Relaxed structures: FeTeS

Films of FeTeS were cut with (001) or (010) faces. Each has the bulk's composition, and bare surfaces. Indices refer to the conventional cell of the ordered crystal (P21/c). The in-plane lattice was held at the bulk's, and all atoms relaxed.

The (001) surface of FeTeS (P21/c), 8.9 Å film, relaxed in PBE (VASP) (doubtful):
18
Lattice="5.8887 0 0 0 5.9264 0 0 0 20.6574" pbc="T T F"
Te 4.179 4.958 6.264
S 5.371 1.923 6.912
Fe 3.474 2.885 7.413
Fe 0.205 0.091 7.762
Te 2.62 0.636 8.049
S 1.386 3.592 8.084
Te 4.449 3.76 9.467
S 5.777 0.818 9.732
Fe 3.683 0 10.329
Fe 0.739 2.963 10.329
S 1.589 5.108 10.925
Te 2.917 2.166 11.19
S 0.092 2.335 12.574
Te 4.746 5.291 12.608
Fe 1.272 5.835 12.896
Fe 3.892 3.042 13.245
S 1.995 4.004 13.745
Te 3.187 0.968 14.393
